Computed properties of Y3PdAg2 (P4/mmm)

This crystal was built from Sc3PdAg2 (P4/mmm) by replacing Sc by Y.

Method
The geometry is from r2SCAN (our DFT code, 500 eV cutoff) under symmetry constraints. Values from PBEsol (our DFT code) follow a separate relaxation.

Computing times, on virtual CPUs of a shared AMD EPYC server
Method | k-points | One run
r2SCAN (our DFT code) | 11×11×4 | 55 s on 1 CPU
PBEsol (our DFT code) | 11×11×4 | 32 s on 1 CPU
r2SCAN+SOC (VASP) | 11×11×4 | not given
r2SCAN+D3(BJ)-ATM (our DFT code) | 11×11×4 | 32 s on 1 CPU
TM (VASP) | 11×11×4 | not given
HSE06 (our DFT code) | 9×9×3 | 43 s on 4 CPUs
PBEsol+DMFT (w2dynamics) | 10×10×4 | not given
One run is the wall time to compute the 6-atom cell from scratch, at fixed geometry with those k-points, plus any analysis of its bands, orbitals and charges, which differs between methods. DMFT's k-points and times are for primitive cells, which can have fewer atoms, and one run covers its bands and all the iterations of its loop.

The plasma energy is the unscreened one, from the bands' slopes on the Fermi surface, which was sampled on a fine grid of its own, and not on the k-mesh. It is not the plasmon's energy, which is shifted by transitions between bands. Among metals that have been measured, Drude fits to optical data mostly come within 10% of such values for simple and noble metals. They are up to about 40% lower for transition metals and their compounds, and lower still for strongly correlated ones. The mean over directions is a root mean square. The resistivity is only the part that phonons cause in a perfect, ordered crystal, by the Boltzmann equation with harmonic phonons and no thermal expansion. In tests, half of 74 compounds measured 1.1 to 2 times r2SCAN's value, or 1.2 to 2.1 times PBEsol's, in part from their defects. A quarter measured more, carbides often several times as much, and a few about a third less than was computed. The mean over directions is the inverse of the mean conductivity, and is near a polycrystal's value.

Properties
Method | Formation energy (eV/atom) | Volume per atom (Å³) | Resistivity from phonons at 300 K (mean over directions), in μΩ cm | Drude plasma energy (mean over directions), in eV
r2SCAN | −0.531 | 22.99 | 20.5 | 5.24
PBEsol | −0.517 | 22.23 | 20.8 | 5.07

It has no band gap in r2SCAN. It has none in HSE06 either. Dynamical mean-field theory (PBEsol+DMFT in w2dynamics; U = 5.1 eV and J = 0.7 eV on Pd d) describes the paramagnet at 600 K. Such results depend on U and J. The paramagnet is a Fermi liquid. It has a mass enhancement of 1.0 and no large unscreened d moment.

Stability
At 0 K, r2SCAN finds no imaginary vibration in a supercell of 192 atoms.

Structure
The crystal is tetragonal, P4/mmm (No. 123), with a = 3.565 Å, c = 10.856 Å. Its sites are Y 1a (0, 0, 0), 2g (0, 0, 0.3424); Pd 1d (1/2, 1/2, 1/2); Ag 2h (1/2, 1/2, 0.1695).